ScHfTi2Sb2 (I4mm)

The starting structure is a calculated one, made by putting other elements into a structure from the Materials Project or the Crystallography Open Database and relaxing it with the learned potential PET-OMat.

How was it computed?
r2SCAN: meta-GGA DFT (our DFT code), gave the structure
HSE06: hybrid DFT (our DFT code), at the r2SCAN geometry
PBEsol: plane-wave DFT (our DFT code), relaxed for itself

Computing times, on virtual CPUs of a shared AMD EPYC server
Method | k-points | One run
r2SCAN (our DFT code) | 9×9×9 | 94 s on 1 CPU
r2SCAN (VASP) | 9×9×9 | not given
PBEsol (our DFT code) | 9×9×9 | 60 s on 1 CPU
TM (VASP) | 9×9×9 | not given
r2SCAN+SOC (our DFT code) | 9×9×9 | 3.8 min on 2 CPUs
HSE06 (our DFT code) | 9×9×9 | 71 s on 12 CPUs
One run is the wall time to compute the 6-atom cell from scratch, at fixed geometry with those k-points, plus any analysis of its bands, orbitals and charges, which differs between methods.

HSE06 tends to make a metal's bands too wide and its moments too large, so a GGA is often nearer to measurement. The density of states is a broadened average over interpolated bands, and can be 20% or more from the value at the Fermi level itself.

Where are the atoms?
The crystal is tetragonal (I4mm). Its primitive cell in fractional coordinates:
a, b, c = 3.989, 3.989, 8.216 Å; α, β, γ = 104.05°, 75.95°, 90°
Sc 0.0005 0.9995 0.999
Ti 0.8214 0.6786 0.3573
Ti 0.3214 0.1786 0.3573
Sb 0.4548 0.5452 0.0903
Sb 0.1899 0.8101 0.6203
Hf 0.6464 0.3536 0.7073

What is known of its stability?
At 0 K, PBEsol finds no imaginary vibration at the zone centre, though the machine-learned potential SevenNet-l3i5 finds it unstable, with imaginary vibration in a supercell of 24 atoms (down to 42i cm⁻¹).

What does the calculation predict?
Property | Method and value
Formation energy (eV/atom) | r2SCAN gives −0.693, PBEsol gives −0.663
Volume per atom (Å³) | r2SCAN gives 20.47, PBEsol gives 19.88
Bulk modulus (GPa) | PBEsol gives 115
Density of states at E_F (states/eV per atom) | r2SCAN gives 0.74, HSE06 gives 0.55, PBEsol gives 0.79
Shear modulus (GPa) | PBEsol gives 54
Debye temperature from elasticity (K) | PBEsol gives 322

It has no band gap in r2SCAN, and the states at the Fermi level are mainly Ti d. It has none in HSE06 either.